Relaxed structures: SiGe

Films of SiGe with (110) faces were cut to different thicknesses. Hydrogen caps every broken bond. The in-plane lattice was held at the bulk's, and all atoms relaxed.

The (110) surface of SiGe (F-43m), 5.9 Å film, hydrogen-capped, relaxed in PBEsol (Quantum ESPRESSO):
10
Lattice="5.5384 0 0 0 3.9163 0 0 0 19.4628" pbc="T T F"
H 1.878 1.958 6.543
H 5.008 0 6.574
Si 4.135 0 7.801
Ge 2.779 1.958 7.803
Ge 5.535 0 9.731
Si 1.376 1.958 9.731
Si 4.135 0 11.662
Ge 2.779 1.958 11.66
H 5.008 0 12.889
H 1.878 1.958 12.92

The (110) surface of SiGe (F-43m), 9.8 Å film, hydrogen-capped, relaxed in PBEsol (Quantum ESPRESSO):
14
Lattice="5.5384 0 0 0 3.9163 0 0 0 23.3781" pbc="T T F"
H 1.88 1.958 6.543
H 5.009 0 6.574
Si 4.136 0 7.802
Ge 2.781 1.958 7.804
Ge 5.536 0 9.737
Si 1.38 1.958 9.736
Si 4.15 0 11.689
Ge 2.766 1.958 11.689
Ge 5.536 0 13.641
Si 1.38 1.958 13.642
Si 4.136 0 15.576
Ge 2.781 1.958 15.574
H 5.009 0 16.804
H 1.88 1.958 16.835
